Magnetic moments of NaVO2F2 (P21/m)

The starting structure is Materials Project mp-18953.

VASP relaxed the atoms and the lattice in PBE+U, with PBE PAW potentials (O, F, Na_pv, V_pv), a 520 eV cutoff, Gaussian smearing of 0.05 eV, U = 3.25 eV on V d and 4×6×3 k-points along the computed cell's own vectors. r2SCAN was run once at that geometry, with no U, from the same starting spins. The spins are collinear and spin–orbit coupling is left out, so no moment has an orbital part. An atom's moment is the part within a sphere round it, so the atoms' moments needn't add up to the cell's.

Computing times, on virtual CPUs of a shared server
Method | k-points | Work | Runs | Total CPU time
PBE+U (VASP) | 4×6×3 | 1 cell of 12 atoms, relaxed | 6 | 3.6 h
r2SCAN (VASP) | 4×6×3 | 1 cell of 12 atoms, fixed geometry | 1 | 35 min
A total includes any relaxation, mostly from another method's geometry, and further runs for band edges, spin states, other properties or references, whose cells and meshes can differ.

The PBE+U formation energy is against the pure elements, each relaxed by the same method but with no U on V. It includes the fitted corrections of Wang et al. (2021) that the Materials Project uses: −0.687 eV for each O, −0.462 eV for each F and −1.700 eV for each V. In a test on known compounds, such values lay typically 0.05 eV per atom from measured enthalpies, and over 0.18 in one case of ten. It doesn't show whether the crystal is stable against other compounds.

Property | Method and value
Net spin moment of the 12-atom cell | PBE+U gives 0.00 μB, r2SCAN gives 0.00 μB
Formation energy | PBE+U gives −2.712 eV/atom
Volume | PBE+U gives 13.47 Å³ per atom

In PBE+U the state given has no atom with a moment of 0.1 μB or more, and a gap at the computed k-points. Its spins started with sizes of 3 μB on V. The crystal was first relaxed from a start with parallel spins, and two other patterns of signs were then tried at that geometry. Both ended with much the same moments as the first. An order that wasn't tried may lie lower. The relaxation kept the symmetry of the atoms and their starting spins. Any distortions of under 0.02 Å were then averaged out. The crystal started in the space group P21 and ended in P21/m.

The crystal is monoclinic (P21/m). Its 12-atom cell in JSON:
{"lattice_angstrom": [[6.5691, 0.0, 0.0255], [0.0, 3.5703, 0.0], [-2.4853, 0.0, 6.8846]], "species": ["O", "O", "O", "O", "F", "F", "F", "F", "Na", "Na", "V", "V"], "fractional": [[0.7193, 0.2402, 0.5608], [0.2807, 0.7402, 0.4392], [0.9078, 0.7402, 0.8624], [0.0922, 0.2402, 0.1376], [0.3772, 0.7402, 0.1151], [0.6228, 0.2402, 0.8849], [0.1392, 0.2402, 0.7571], [0.8608, 0.7402, 0.2429], [0.367, 0.7402, 0.7834], [0.633, 0.2402, 0.2166], [0.8653, 0.2402, 0.7887], [0.1347, 0.7402, 0.2113]]}

Spin moments in μB, in the same order of atoms:
PBE+U: 0.00 0.00 0.00 0.00 0.00 0.00 0.00 0.00 0.00 0.00 0.00 0.00
r2SCAN: 0.00 0.00 0.00 0.00 0.00 0.00 0.00 0.00 0.00 0.00 0.00 0.00